Relaxed structures: La2Ni5Cu5

Biaxial strain was applied to La2Ni5Cu5 in the (001) plane. Positive strain is tensile. Indices refer to the conventional cell of the ordered crystal (Amm2). On the hexagonal axes of the simpler crystal in which Ni and Cu aren't told apart, (001) is of the type {10-10}. The atoms and the rest of the lattice relaxed, so that the only stress is the imposed one.

La2Ni5Cu5 (Amm2), -1.5% biaxial strain in the (001) plane, relaxed in PBE (VASP):
{"group": "Amm2", "cell": {"a": 8.003, "b": 5.007, "c": 8.883}, "sites": [["Cu", "2b", 0.5, 0, 0.3356], ["Cu", "8f", 0.248, 0.2493, 0.7501], ["La", "2a", 0, 0, 0.9998], ["La", "2b", 0.5, 0, 0.0005], ["Ni", "2a", 0, 0, 0.3412], ["Ni", "2a", 0, 0, 0.6579], ["Ni", "2b", 0.5, 0, 0.6627], ["Ni", "4c", 0.251, 0, 0.5009]]}

La2Ni5Cu5 (Amm2), -3% biaxial strain in the (001) plane, relaxed in PBE (VASP):
{"group": "Amm2", "cell": {"a": 7.881, "b": 4.931, "c": 9.031}, "sites": [["Cu", "2b", 0.5, 0, 0.3334], ["Cu", "8f", 0.2475, 0.2493, 0.7501], ["La", "2a", 0, 0, 0.9997], ["La", "2b", 0.5, 0, 0.001], ["Ni", "2a", 0, 0, 0.342], ["Ni", "2a", 0, 0, 0.6573], ["Ni", "2b", 0.5, 0, 0.6644], ["Ni", "4c", 0.2521, 0, 0.501]]}

La2Ni5Cu5 (Amm2), -4.5% biaxial strain in the (001) plane, relaxed in PBE (VASP):
{"group": "Amm2", "cell": {"a": 7.759, "b": 4.854, "c": 9.196}, "sites": [["Cu", "2b", 0.5, 0, 0.3312], ["Cu", "8f", 0.2467, 0.2493, 0.75], ["La", "2a", 0, 0, 0.9996], ["La", "2b", 0.5, 0, 0.0014], ["Ni", "2a", 0, 0, 0.3437], ["Ni", "2a", 0, 0, 0.6557], ["Ni", "2b", 0.5, 0, 0.666], ["Ni", "4c", 0.2538, 0, 0.501]]}

La2Ni5Cu5 (Amm2), -4.5% biaxial strain in the (001) plane, other dimensions held, relaxed in PBE (VASP):
{"group": "Amm2", "cell": {"a": 7.759, "b": 4.854, "c": 8.752}, "sites": [["Cu", "2b", 0.5, 0, 0.3336], ["Cu", "8f", 0.248, 0.2494, 0.7501], ["La", "2a", 0, 0, 0.9998], ["La", "2b", 0.5, 0, 0.0005], ["Ni", "2a", 0, 0, 0.3403], ["Ni", "2a", 0, 0, 0.6591], ["Ni", "2b", 0.5, 0, 0.6647], ["Ni", "4c", 0.2518, 0, 0.5008]]}
